Relaxed structures: MgTl

In MgTl, every Mg atom was replaced by Ca, Sr or Y. Each began in the structure of MgTl, and the atoms and the lattice relaxed within its symmetry.

MgTl (Pm-3m), relaxed in PBEsol (Quantum ESPRESSO):
{"group": "Pm-3m", "cell": {"a": 3.617}, "sites": [["Mg", "1a", 0, 0, 0], ["Tl", "1b", 0.5, 0.5, 0.5]]}

MgTl (Pm-3m), relaxed in LDA (VASP):
{"group": "Pm-3m", "cell": {"a": 3.573}, "sites": [["Mg", "1a", 0, 0, 0], ["Tl", "1b", 0.5, 0.5, 0.5]]}

MgTl (Pm-3m), relaxed in PBE (CP2K):
{"group": "Pm-3m", "cell": {"a": 3.731}, "sites": [["Mg", "1a", 0, 0, 0], ["Tl", "1b", 0.5, 0.5, 0.5]]}

CaTl (Pm-3m), relaxed in PBE (CP2K):
{"group": "Pm-3m", "cell": {"a": 3.912}, "sites": [["Ca", "1a", 0, 0, 0], ["Tl", "1b", 0.5, 0.5, 0.5]]}

SrTl (Pm-3m), relaxed in PBE (CP2K):
{"group": "Pm-3m", "cell": {"a": 4.132}, "sites": [["Sr", "1a", 0, 0, 0], ["Tl", "1b", 0.5, 0.5, 0.5]]}

YTl (Pm-3m), relaxed in LDA (VASP):
{"group": "Pm-3m", "cell": {"a": 3.694}, "sites": [["Tl", "1b", 0.5, 0.5, 0.5], ["Y", "1a", 0, 0, 0]]}

YTl (Pm-3m), relaxed in PBE (CP2K):
{"group": "Pm-3m", "cell": {"a": 3.803}, "sites": [["Tl", "1b", 0.5, 0.5, 0.5], ["Y", "1a", 0, 0, 0]]}

YTl (Pm-3m), held on the lattice of MgTl, relaxed in PBEsol (Quantum ESPRESSO):
{"group": "Pm-3m", "cell": {"a": 3.617}, "sites": [["Tl", "1b", 0.5, 0.5, 0.5], ["Y", "1a", 0, 0, 0]]}

YTl (Pm-3m), held on the lattice of MgTl, relaxed in r2SCAN (VASP):
{"group": "Pm-3m", "cell": {"a": 3.632}, "sites": [["Tl", "1b", 0.5, 0.5, 0.5], ["Y", "1a", 0, 0, 0]]}

YTl (Pm-3m), held on the lattice of MgTl, relaxed in PBE (CP2K):
{"group": "Pm-3m", "cell": {"a": 3.731}, "sites": [["Tl", "1b", 0.5, 0.5, 0.5], ["Y", "1a", 0, 0, 0]]}
